Relaxed structures: SnSiO4

A uniaxial stress strained SnSiO4 along [001]. Positive strain is tensile. Indices refer to the conventional cell of the ordered crystal (P21). The atoms and the rest of the lattice relaxed, so that the only stress is the imposed one.

SnSiO4 (P21), -1.5% uniaxial strain along [001], relaxed in PBEsol (VASP):
{"group": "P2_1", "cell": {"a": 5.214, "b": 8.886, "c": 5.271, "beta": 118.45}, "sites": [["O", "2a", 0.0172, 0.0257, 0.2663], ["O", "2a", 0.2998, 0.7281, 0.6143], ["O", "2a", 0.3376, 0.4378, 0.5384], ["O", "2a", 0.4484, 0.0561, 0.9229], ["Si", "2a", 0.2936, 0.5638, 0.7426], ["Sn", "2a", 0.364, 0.9386, 0.5828]]}

SnSiO4 (P21), -0.75% uniaxial strain along [001], relaxed in PBEsol (VASP):
{"group": "P2_1", "cell": {"a": 5.254, "b": 8.884, "c": 5.27, "beta": 118.66}, "sites": [["O", "2a", 0.0095, 0.0232, 0.2638], ["O", "2a", 0.2986, 0.7284, 0.6151], ["O", "2a", 0.3458, 0.4384, 0.5422], ["O", "2a", 0.4449, 0.0575, 0.9197], ["Si", "2a", 0.2979, 0.5637, 0.7446], ["Sn", "2a", 0.3591, 0.9389, 0.5798]]}

SnSiO4 (P21), +0.75% uniaxial strain along [001], relaxed in PBEsol (VASP):
{"group": "P2_1", "cell": {"a": 5.255, "b": 8.858, "c": 5.333, "beta": 119.17}, "sites": [["O", "2a", 0.0961, 0.4366, 0.5691], ["O", "2a", 0.2483, 0.9845, 0.9855], ["O", "2a", 0.3799, 0.7711, 0.7044], ["O", "2a", 0.4395, 0.0609, 0.6284], ["Si", "2a", 0.2431, 0.9364, 0.687], ["Sn", "2a", 0.4334, 0.5605, 0.6576]]}

SnSiO4 (P21), +1.5% uniaxial strain along [001], relaxed in PBEsol (VASP):
{"group": "P2_1", "cell": {"a": 5.257, "b": 8.859, "c": 5.365, "beta": 119.23}, "sites": [["O", "2a", 0.1844, 0.9398, 0.6237], ["O", "2a", 0.2687, 0.5141, 0.0191], ["O", "2a", 0.3246, 0.2291, 0.7054], ["O", "2a", 0.4742, 0.5638, 0.5703], ["Si", "2a", 0.441, 0.0635, 0.685], ["Sn", "2a", 0.226, 0.4398, 0.6601]]}

SnSiO4 (P21), +1.5% uniaxial strain along [001], other dimensions held, relaxed in PBEsol (VASP):
{"group": "P2_1", "cell": {"a": 5.274, "b": 8.852, "c": 5.373, "beta": 119.2}, "sites": [["O", "2a", 0.0952, 0.4365, 0.5658], ["O", "2a", 0.2527, 0.9852, 0.984], ["O", "2a", 0.3796, 0.771, 0.7037], ["O", "2a", 0.4373, 0.0606, 0.6232], ["Si", "2a", 0.244, 0.9367, 0.6863], ["Sn", "2a", 0.4331, 0.56, 0.6584]]}
